Relaxed structures: InO

In InO, every O atom was replaced by S or Se. Each began in the structure of InO, and the atoms and the lattice relaxed within its symmetry.

InO (I4/mmm), relaxed in GAM (VASP):
{"group": "I4/mmm", "cell": {"a": 4.009, "c": 9.699}, "sites": [["In", "4e", 0, 0, 0.1474], ["O", "4d", 0, 0.5, 0.25]]}

InS (I4/mmm), unstable to distortion according to a learned potential, relaxed in r2SCAN (VASP):
{"group": "I4/mmm", "cell": {"a": 4.843, "c": 9.914}, "sites": [["In", "4e", 0, 0, 0.1398], ["S", "4d", 0, 0.5, 0.25]]}

InS (I4/mmm), unstable to distortion according to a learned potential, relaxed in PBEsol (VASP):
{"group": "I4/mmm", "cell": {"a": 4.813, "c": 9.881}, "sites": [["In", "4e", 0, 0, 0.1396], ["S", "4d", 0, 0.5, 0.25]]}

InS (I4/mmm), unstable to distortion according to a learned potential, relaxed in GAM (VASP):
{"group": "I4/mmm", "cell": {"a": 4.922, "c": 10.177}, "sites": [["In", "4e", 0, 0, 0.1407], ["S", "4d", 0, 0.5, 0.25]]}

InSe (I4/mmm), unstable to distortion according to a learned potential, relaxed in r2SCAN (VASP):
{"group": "I4/mmm", "cell": {"a": 5.102, "c": 10.062}, "sites": [["In", "4e", 0, 0, 0.1383], ["Se", "4d", 0, 0.5, 0.25]]}

InSe (I4/mmm), unstable to distortion according to a learned potential, relaxed in PBEsol (VASP):
{"group": "I4/mmm", "cell": {"a": 5.067, "c": 10.048}, "sites": [["In", "4e", 0, 0, 0.1378], ["Se", "4d", 0, 0.5, 0.25]]}

InSe (I4/mmm), unstable to distortion according to a learned potential, relaxed in GAM (VASP):
{"group": "I4/mmm", "cell": {"a": 5.243, "c": 10.454}, "sites": [["In", "4e", 0, 0, 0.1385], ["Se", "4d", 0, 0.5, 0.25]]}
